Relaxed structures: PrAlGe

Films of PrAlGe with (110) faces were cut to different thicknesses. Each has the bulk's composition, and bare surfaces. The in-plane lattice was held at the bulk's, and all atoms relaxed.

PrAlGe (I41md), spin-polarized, relaxed in PBEsol (our DFT code) (doubtful):
{"group": "I4_1md", "cell": {"a": 4.188, "c": 14.79}, "sites": [["Al", "4a", 0, 0, 0.3337], ["Ge", "4a", 0, 0, 0.1687], ["Pr", "4a", 0, 0, 0.7504]]}

PrAlGe (I41md), spin-polarized, relaxed in r2SCAN (VASP):
{"group": "I4_1md", "cell": {"a": 4.333, "c": 14.638}, "sites": [["Al", "4a", 0, 0, 0.3341], ["Ge", "4a", 0, 0, 0.1673], ["Pr", "4a", 0, 0, 0.7514]]}

The (110) surface of PrAlGe (I41md), 4.4 Å film, spin-polarized, relaxed in PBEsol (our DFT code):
9
Lattice="7.9657 0.0001 0 -2.2015 5.4978 0 0 0 15.9611" pbc="T T F"
Pr 3.023 2.58 6.423
Ge 5.066 0.495 6.566
Al 0.783 4.604 6.821
Ge 1.196 0.479 7.981
Pr 6.706 2.685 7.981
Al 4.616 5.038 7.981
Al 1.543 2.706 9.14
Ge 4.007 3.138 9.395
Pr 3.968 0.219 9.538
